Crystal record: KEuHfNbO6 (P42/mmc)

KEuHfNbO6 was built from NaEuHfWO6 (F-43m) by replacing Na by K, then replacing W by Nb, then rearranging the Hf and Nb atoms into a pattern of space group P42/mmc.

Structure relaxed by PBEsol in a DFT program. Relaxed separately: the machine-learned potential SevenNet-0.

Computing times, on virtual CPUs of a shared Intel Xeon (Granite Rapids) server
Method | k-points | One run
PBEsol | 6×6×4 | 86 s on 8 CPUs
SevenNet-0 | n/a | under 1 s on 1 CPU
One run is the wall time to compute the 20-atom cell from scratch, at fixed geometry with those k-points, plus any analysis of its bands, orbitals and charges, which differs between methods.

A machine-learned potential finds that this structure, once disturbed, distorts and gains at least 14 meV per atom. PBEsol often misses the gap of magnetic compounds like this one. PBEsol: Without U the 4f levels lie too near the Fermi level. Bulk KEuHfNbO6 (P42/mmc order) was computed with parallel spins. At its relaxed geometry under PBEsol, one antiparallel start ends within 15 meV per magnetic atom, so the true order is left open.

data_KEuHfNbO6
_symmetry_space_group_name_H-M 'P42/mmc'
_symmetry_Int_Tables_number 131
_cell_length_a 5.717
_cell_length_b 5.717
_cell_length_c 8.097
_cell_angle_alpha 90
_cell_angle_beta 90
_cell_angle_gamma 90
loop_
_atom_site_label
_atom_site_fract_x
_atom_site_fract_y
_atom_site_fract_z
O1 0.2563 0.2563 0.25
O2 0 0 0
O3 0.5 0.5 0
K1 0.5 0 0
Eu1 0 0.5 0
Hf1 0 0 0.25
Nb1 0.5 0.5 0.25

Hf has 6 O at 2.02 to 2.07 Å; Nb has 6 O at 1.97 to 2.02 Å.

At 0 K, SevenNet-0 finds it unstable, with imaginary vibration at the zone centre (down to 127i cm⁻¹). In PBEsol another ordering, of space group F-43m, lies 6 meV/atom lower.

Property | PBEsol | SevenNet-0
Formation energy (eV/atom) | −2.981 | −2.922
Spin moment per atom (μB) | 0.70 | n/a
Volume per atom (Å³) | 13.23 | 13.79
Bulk modulus (GPa) | n/a | 166

It has no band gap in PBEsol.